Relaxed structures: Nb4Ru4CN3

The C and N atoms of Nb4Ru4CN3 were arranged in different patterns on the sites that they share. All patterns used one cell of 24 atoms with 8 of these sites, and the atoms and the lattice relaxed.

Nb4Ru4CN3 (I4mm), relaxed in r2SCAN+rVV10:
{"group": "I4mm", "cell": {"a": 4.286, "c": 15.617}, "sites": [["C", "2a", 0, 0, 0.4356], ["N", "2a", 0, 0, 0.9382], ["N", "4b", 0, 0.5, 0.0634], ["Nb", "2a", 0, 0, 0.0827], ["Nb", "2a", 0, 0, 0.5776], ["Nb", "4b", 0, 0.5, 0.4193], ["Ru", "2a", 0, 0, 0.3047], ["Ru", "2a", 0, 0, 0.806], ["Ru", "4b", 0, 0.5, 0.1949]]}

Nb4Ru4CN3 (P-1), relaxed in PBEsol:
{"group": "P-1", "cell": {"a": 6.051, "b": 6.062, "c": 8.305, "alpha": 68.69, "beta": 89.96, "gamma": 89.98}, "sites": [["C", "2i", 0.1246, 0.0591, 0.6338], ["N", "2i", 0.1246, 0.5611, 0.6248], ["N", "2i", 0.3745, 0.9381, 0.3701], ["N", "2i", 0.3748, 0.4386, 0.3761], ["Nb", "2i", 0.1217, 0.7101, 0.3331], ["Nb", "2i", 0.1224, 0.199, 0.3478], ["Nb", "2i", 0.3717, 0.2928, 0.6612], ["Nb", "2i", 0.3721, 0.7996, 0.6543], ["Ru", "2i", 0.13, 0.4458, 0.8887], ["Ru", "2i", 0.1318, 0.9168, 0.8957], ["Ru", "2i", 0.3805, 0.5555, 0.1136], ["Ru", "2i", 0.3837, 0.0811, 0.1079]]}

Nb4Ru4CN3 (P-1), relaxed in r2SCAN+rVV10:
{"group": "P-1", "cell": {"a": 6.067, "b": 6.067, "c": 8.362, "alpha": 68.82, "beta": 89.94, "gamma": 89.98}, "sites": [["C", "2i", 0.1246, 0.0606, 0.6309], ["N", "2i", 0.1246, 0.5618, 0.6241], ["N", "2i", 0.3747, 0.9369, 0.3728], ["N", "2i", 0.3749, 0.4379, 0.3767], ["Nb", "2i", 0.1212, 0.7116, 0.3315], ["Nb", "2i", 0.1218, 0.2005, 0.343], ["Nb", "2i", 0.371, 0.2912, 0.6629], ["Nb", "2i", 0.3714, 0.7981, 0.6588], ["Ru", "2i", 0.1296, 0.442, 0.8887], ["Ru", "2i", 0.1311, 0.9199, 0.8941], ["Ru", "2i", 0.3804, 0.5595, 0.1132], ["Ru", "2i", 0.3831, 0.0774, 0.1095]]}

Nb4Ru4CN3 (Pmm2), relaxed in r2SCAN:
{"group": "Pmm2", "cell": {"a": 3.033, "b": 6.086, "c": 7.824}, "sites": [["C", "1b", 0, 0.5, 0.6309], ["N", "1a", 0, 0, 0.6258], ["N", "2h", 0.5, 0.2495, 0.3754], ["Nb", "1a", 0, 0, 0.3407], ["Nb", "1b", 0, 0.5, 0.3424], ["Nb", "2h", 0.5, 0.2542, 0.6641], ["Ru", "1a", 0, 0, 0.8895], ["Ru", "1b", 0, 0.5, 0.8935], ["Ru", "2h", 0.5, 0.2434, 0.1126]]}

Nb4Ru4CN3 (Pmm2), relaxed in PBEsol:
{"group": "Pmm2", "cell": {"a": 3.021, "b": 6.065, "c": 7.742}, "sites": [["C", "1b", 0, 0.5, 0.6323], ["N", "1a", 0, 0, 0.6278], ["N", "2h", 0.5, 0.2499, 0.374], ["Nb", "1a", 0, 0, 0.3445], ["Nb", "1b", 0, 0.5, 0.345], ["Nb", "2h", 0.5, 0.2537, 0.6607], ["Ru", "1a", 0, 0, 0.8901], ["Ru", "1b", 0, 0.5, 0.8945], ["Ru", "2h", 0.5, 0.241, 0.1117]]}

Nb4Ru4CN3 (Pmm2), relaxed in r2SCAN+rVV10:
{"group": "Pmm2", "cell": {"a": 3.027, "b": 6.074, "c": 7.801}, "sites": [["C", "1b", 0, 0.5, 0.6306], ["N", "1a", 0, 0, 0.6255], ["N", "2h", 0.5, 0.2496, 0.3757], ["Nb", "1a", 0, 0, 0.3407], ["Nb", "1b", 0, 0.5, 0.3423], ["Nb", "2h", 0.5, 0.2541, 0.6642], ["Ru", "1a", 0, 0, 0.8896], ["Ru", "1b", 0, 0.5, 0.8937], ["Ru", "2h", 0.5, 0.2435, 0.1124]]}

Nb4Ru4CN3 (Amm2), relaxed in r2SCAN:
{"group": "Amm2", "cell": {"a": 3.032, "b": 6.092, "c": 15.637}, "sites": [["C", "2b", 0.5, 0, 0.1833], ["N", "2b", 0.5, 0, 0.688], ["N", "4d", 0, 0.2473, 0.8123], ["Nb", "2b", 0.5, 0, 0.3262], ["Nb", "2b", 0.5, 0, 0.8328], ["Nb", "4d", 0, 0.2468, 0.1679], ["Ru", "2b", 0.5, 0, 0.0524], ["Ru", "2b", 0.5, 0, 0.5558], ["Ru", "4d", 0, 0.2372, 0.4438]]}

Nb4Ru4CN3 (Amm2), relaxed in PBEsol:
{"group": "Amm2", "cell": {"a": 3.019, "b": 6.073, "c": 15.471}, "sites": [["C", "2b", 0.5, 0, 0.1819], ["N", "2b", 0.5, 0, 0.6878], ["N", "4d", 0, 0.2474, 0.813], ["Nb", "2b", 0.5, 0, 0.3241], ["Nb", "2b", 0.5, 0, 0.832], ["Nb", "4d", 0, 0.2478, 0.1696], ["Ru", "2b", 0.5, 0, 0.0513], ["Ru", "2b", 0.5, 0, 0.5559], ["Ru", "4d", 0, 0.2345, 0.4443]]}

Nb4Ru4CN3 (Amm2), relaxed in r2SCAN+rVV10:
{"group": "Amm2", "cell": {"a": 3.026, "b": 6.08, "c": 15.59}, "sites": [["C", "2b", 0.5, 0, 0.1834], ["N", "2b", 0.5, 0, 0.6882], ["N", "4d", 0, 0.2473, 0.8121], ["Nb", "2b", 0.5, 0, 0.3262], ["Nb", "2b", 0.5, 0, 0.8328], ["Nb", "4d", 0, 0.247, 0.1679], ["Ru", "2b", 0.5, 0, 0.0522], ["Ru", "2b", 0.5, 0, 0.5558], ["Ru", "4d", 0, 0.2372, 0.4439]]}
